Relaxed structures: RuN2

In RuN2, one Ru atom in 8 was replaced by Ni, W or Au. All runs used one cell of 24 atoms, in which the atoms and the lattice relaxed.

Ni substituting for Ru in RuN2 (Pnnm), 1 in 8, relaxed in r2SCAN (our DFT code):
{"group": "C2/m", "cell": {"a": 8.083, "b": 10.89, "c": 6.304, "beta": 129.64}, "sites": [["N", "4i", 0.1383, 0, 0.4028], ["N", "4i", 0.1487, 0.5, 0.4201], ["N", "8j", 0.1438, 0.2502, 0.4089], ["N", "8j", 0.2325, 0.1282, 0.091], ["N", "8j", 0.237, 0.3788, 0.0899], ["Ni", "2a", 0, 0, 0], ["Ru", "2b", 0, 0.5, 0], ["Ru", "4g", 0, 0.2478, 0], ["Ru", "4h", 0, 0.1219, 0.5], ["Ru", "4h", 0, 0.3776, 0.5]]}

Ni substituting for Ru in RuN2 (Pnnm), 1 in 8, relaxed in PBEsol (our DFT code):
{"group": "C2/m", "cell": {"a": 8.069, "b": 10.736, "c": 6.285, "beta": 129.85}, "sites": [["N", "4i", 0.138, 0, 0.403], ["N", "4i", 0.1467, 0.5, 0.4168], ["N", "8j", 0.1423, 0.2507, 0.4071], ["N", "8j", 0.2314, 0.1273, 0.0924], ["N", "8j", 0.2378, 0.3782, 0.0906], ["Ni", "2a", 0, 0, 0], ["Ru", "2b", 0, 0.5, 0], ["Ru", "4g", 0, 0.2506, 0], ["Ru", "4h", 0, 0.122, 0.5], ["Ru", "4h", 0, 0.3773, 0.5]]}

Ni substituting for Ru in RuN2 (Pnnm), 1 in 8, relaxed in optPBE-vdW (VASP):
{"group": "C2/m", "cell": {"a": 8.173, "b": 10.978, "c": 6.368, "beta": 129.73}, "sites": [["N", "4i", 0.1392, 0, 0.4049], ["N", "4i", 0.1476, 0.5, 0.4182], ["N", "8j", 0.1433, 0.2504, 0.4082], ["N", "8j", 0.2326, 0.1284, 0.0916], ["N", "8j", 0.2375, 0.3785, 0.0902], ["Ni", "2a", 0, 0, 0], ["Ru", "2b", 0, 0.5, 0], ["Ru", "4g", 0, 0.249, 0], ["Ru", "4h", 0, 0.1219, 0.5], ["Ru", "4h", 0, 0.3774, 0.5]]}

Ni substituting for Ru in RuN2 (Pnnm), 1 in 8, relaxed in r2SCAN+rVV10 (our DFT code):
{"group": "C2/m", "cell": {"a": 8.072, "b": 10.842, "c": 6.294, "beta": 129.68}, "sites": [["N", "4i", 0.1378, 0, 0.4018], ["N", "4i", 0.1485, 0.5, 0.4197], ["N", "8j", 0.1434, 0.2502, 0.4084], ["N", "8j", 0.2321, 0.1278, 0.0914], ["N", "8j", 0.2372, 0.3787, 0.0901], ["Ni", "2a", 0, 0, 0], ["Ru", "2b", 0, 0.5, 0], ["Ru", "4g", 0, 0.2484, 0], ["Ru", "4h", 0, 0.1221, 0.5], ["Ru", "4h", 0, 0.3776, 0.5]]}

Ni substituting for Ru in RuN2 (Pnnm), 1 in 8, relaxed in HSE06 (our DFT code):
{"group": "C2/m", "cell": {"a": 8.023, "b": 10.862, "c": 6.245, "beta": 129.26}, "sites": [["N", "4i", 0.1368, 0, 0.3989], ["N", "4i", 0.1509, 0.5, 0.424], ["N", "8j", 0.1448, 0.249, 0.4113], ["N", "8j", 0.2361, 0.3801, 0.0902], ["N", "8j", 0.2365, 0.132, 0.0908], ["Ni", "2a", 0, 0, 0], ["Ru", "2b", 0, 0.5, 0], ["Ru", "4g", 0, 0.2427, 0], ["Ru", "4h", 0, 0.1231, 0.5], ["Ru", "4h", 0, 0.3758, 0.5]]}

W substituting for Ru in RuN2 (Pnnm), 1 in 8, relaxed in r2SCAN (our DFT code):
24
Lattice="3.9511 4.8536 0 4.1115 -4.9901 0 -4.0313 0.0683 -5.4744" pbc="T T T"
W 0.254 -4.669 -5.459
N 0.433 -2.72 -5.459
N -0.575 -1.843 -5.459
Ru -0.014 0.07 -5.459
N 0.405 2.094 -5.459
N -0.576 2.989 -5.459
Ru 2.003 -2.538 -4.093
N -2.538 -0.492 -4.085
N 1.54 -0.521 -4.087
N 2.569 0.335 -4.128
N -1.519 0.425 -4.079
Ru 1.948 2.404 -4.088
Ru 0.009 -0.023 -2.792
N 0.505 -2.911 -2.703
N 3.534 -2.098 -2.721
Ru 4.041 -0.091 -2.653
N 0.425 2.011 -2.742
N 3.454 2.824 -2.723
Ru 2.028 -2.518 -1.356
N 1.493 -0.56 -1.36
N 5.571 -0.589 -1.358
N 2.512 0.357 -1.365
Ru 1.923 2.384 -1.352
N 6.6 0.267 -1.317

W substituting for Ru in RuN2 (Pnnm), 1 in 8, relaxed in PBEsol (our DFT code):
24
Lattice="3.9137 4.7866 0 4.1425 -4.9781 -0.0001 -4.028 0.0957 -5.4151" pbc="T T T"
W 0.305 -4.638 -5.4
N 0.44 -2.685 -5.4
N -0.57 -1.814 -5.4
Ru 0.007 0.081 -5.4
N 0.381 2.094 -5.4
N -0.611 2.986 -5.4
Ru 2.006 -2.544 -4.056
N 2.568 0.323 -4.071
N -2.515 -0.487 -4.034
N 1.539 -0.541 -4.045
N -1.499 0.43 -4.029
Ru 1.918 2.359 -4.043
N 0.515 -2.886 -2.678
N 3.534 -2.1 -2.695
Ru 0.016 -0.019 -2.743
N 0.401 1.996 -2.708
N 3.419 2.783 -2.691
Ru 4.044 -0.114 -2.642
N 1.513 -0.583 -1.351
N 2.529 0.334 -1.357
Ru 2.033 -2.523 -1.343
N 5.567 -0.637 -1.341
N 6.596 0.227 -1.314
Ru 1.892 2.338 -1.33

W substituting for Ru in RuN2 (Pnnm), 1 in 8, relaxed in optPBE-vdW (VASP):
24
Lattice="3.9831 4.8762 0 4.1749 -5.0379 0 -4.079 0.0809 -5.5178" pbc="T T T"
W 0.274 -4.714 -5.503
N 0.44 -2.742 -5.503
N -0.579 -1.854 -5.503
Ru -0.005 0.074 -5.503
N 0.399 2.115 -5.503
N -0.597 3.019 -5.503
N 2.597 0.336 -4.154
Ru 2.029 -2.568 -4.127
N -2.557 -0.492 -4.116
N 1.559 -0.535 -4.119
N -1.524 0.434 -4.108
Ru 1.958 2.412 -4.119
Ru 0.013 -0.02 -2.804
N 0.419 2.027 -2.761
N 0.514 -2.93 -2.727
N 3.577 -2.12 -2.745
Ru 4.092 -0.1 -2.683
N 3.481 2.837 -2.743
Ru 2.054 -2.545 -1.368
N 1.522 -0.573 -1.372
N 5.638 -0.616 -1.368
N 2.555 0.353 -1.38
Ru 1.933 2.389 -1.36
N 6.676 0.255 -1.334

W substituting for Ru in RuN2 (Pnnm), 1 in 8, relaxed in r2SCAN+rVV10 (our DFT code):
24
Lattice="3.9439 4.8412 0 4.109 -4.9815 0 -4.0265 0.0701 -5.4535" pbc="T T T"
W 0.258 -4.661 -5.439
N 0.434 -2.713 -5.439
N -0.573 -1.836 -5.439
Ru -0.013 0.071 -5.439
N 0.403 2.09 -5.439
N -0.578 2.988 -5.439
Ru 2.002 -2.533 -4.078
N -2.534 -0.494 -4.067
N 1.537 -0.523 -4.072
N 2.565 0.336 -4.111
N -1.517 0.427 -4.063
Ru 1.944 2.396 -4.072
Ru 0.009 -0.023 -2.779
N 0.506 -2.908 -2.693
N 3.53 -2.094 -2.711
N 0.423 2.004 -2.731
N 3.448 2.817 -2.713
Ru 4.036 -0.093 -2.645
Ru 2.027 -2.515 -1.352
N 1.492 -0.564 -1.357
N 5.563 -0.593 -1.352
N 2.51 0.357 -1.361
N 6.592 0.266 -1.313
Ru 1.919 2.378 -1.345

W substituting for Ru in RuN2 (Pnnm), 1 in 8, relaxed in HSE06 (our DFT code):
24
Lattice="3.9301 4.8567 0 4.0586 -4.968 0 -3.9944 0.0557 -5.434" pbc="T T T"
W 0.237 -4.639 -5.419
N 0.429 -2.706 -5.419
N -0.577 -1.844 -5.419
Ru -0.03 0.062 -5.419
N 0.421 2.078 -5.419
N -0.553 2.964 -5.419
Ru 1.981 -2.521 -4.071
N -2.528 -0.489 -4.051
N 1.518 -0.504 -4.06
N 2.546 0.336 -4.101
N -1.513 0.421 -4.052
Ru 1.943 2.413 -4.059
Ru 0.005 -0.027 -2.775
N 0.502 -2.912 -2.676
N 3.501 -2.094 -2.698
N 0.437 2.001 -2.729
N 3.437 2.819 -2.707
Ru 3.999 -0.083 -2.629
N 1.467 -0.545 -1.353
N 2.481 0.365 -1.352
Ru 2.007 -2.499 -1.346
N 5.512 -0.56 -1.344
N 6.54 0.281 -1.303
Ru 1.916 2.391 -1.334

Au substituting for Ru in RuN2 (Pnnm), 1 in 8, relaxed in r2SCAN (our DFT code):
{"group": "C2/m", "cell": {"a": 8.151, "b": 11.074, "c": 6.348, "beta": 129.38}, "sites": [["Au", "2a", 0, 0, 0], ["N", "4i", 0.1414, 0.5, 0.4106], ["N", "4i", 0.1502, 0, 0.4304], ["N", "8j", 0.1446, 0.25, 0.411], ["N", "8j", 0.2343, 0.3783, 0.092], ["N", "8j", 0.2439, 0.137, 0.093], ["Ru", "2b", 0, 0.5, 0], ["Ru", "4g", 0, 0.247, 0], ["Ru", "4h", 0, 0.124, 0.5], ["Ru", "4h", 0, 0.3736, 0.5]]}

Au substituting for Ru in RuN2 (Pnnm), 1 in 8, relaxed in PBEsol (our DFT code):
{"group": "C2/m", "cell": {"a": 8.127, "b": 10.906, "c": 6.333, "beta": 129.71}, "sites": [["Au", "2a", 0, 0, 0], ["N", "4i", 0.1385, 0.5, 0.4063], ["N", "4i", 0.1492, 0, 0.4286], ["N", "8j", 0.1429, 0.2512, 0.4083], ["N", "8j", 0.2361, 0.377, 0.093], ["N", "8j", 0.2395, 0.1348, 0.0943], ["Ru", "2b", 0, 0.5, 0], ["Ru", "4g", 0, 0.2546, 0], ["Ru", "4h", 0, 0.1228, 0.5], ["Ru", "4h", 0, 0.3758, 0.5]]}

Au substituting for Ru in RuN2 (Pnnm), 1 in 8, relaxed in optPBE-vdW (VASP):
{"group": "C2/m", "cell": {"a": 8.244, "b": 11.161, "c": 6.415, "beta": 129.51}, "sites": [["Au", "2a", 0, 0, 0], ["N", "4i", 0.1403, 0.5, 0.4084], ["N", "4i", 0.1509, 0, 0.4322], ["N", "8j", 0.1442, 0.2503, 0.4101], ["N", "8j", 0.2348, 0.3777, 0.0923], ["N", "8j", 0.2437, 0.1369, 0.0937], ["Ru", "2b", 0, 0.5, 0], ["Ru", "4g", 0, 0.2492, 0], ["Ru", "4h", 0, 0.1236, 0.5], ["Ru", "4h", 0, 0.3741, 0.5]]}

Au substituting for Ru in RuN2 (Pnnm), 1 in 8, relaxed in r2SCAN+rVV10 (our DFT code):
{"group": "C2/m", "cell": {"a": 8.141, "b": 11.017, "c": 6.338, "beta": 129.44}, "sites": [["Au", "2a", 0, 0, 0], ["N", "4i", 0.1412, 0.5, 0.4102], ["N", "4i", 0.1495, 0, 0.4291], ["N", "8j", 0.1442, 0.2501, 0.4105], ["N", "8j", 0.2345, 0.3781, 0.0924], ["N", "8j", 0.2436, 0.1367, 0.0934], ["Ru", "2b", 0, 0.5, 0], ["Ru", "4g", 0, 0.2477, 0], ["Ru", "4h", 0, 0.1241, 0.5], ["Ru", "4h", 0, 0.374, 0.5]]}

Au substituting for Ru in RuN2 (Pnnm), 1 in 8, relaxed in HSE06 (our DFT code):
{"group": "C2/m", "cell": {"a": 8.086, "b": 11.002, "c": 6.305, "beta": 129.16}, "sites": [["Au", "2a", 0, 0, 0], ["N", "4i", 0.1433, 0.5, 0.4146], ["N", "4i", 0.1487, 0, 0.4258], ["N", "8j", 0.1447, 0.2495, 0.4127], ["N", "8j", 0.2339, 0.3792, 0.0915], ["N", "8j", 0.2445, 0.1386, 0.0919], ["Ru", "2b", 0, 0.5, 0], ["Ru", "4g", 0, 0.244, 0], ["Ru", "4h", 0, 0.125, 0.5], ["Ru", "4h", 0, 0.3724, 0.5]]}
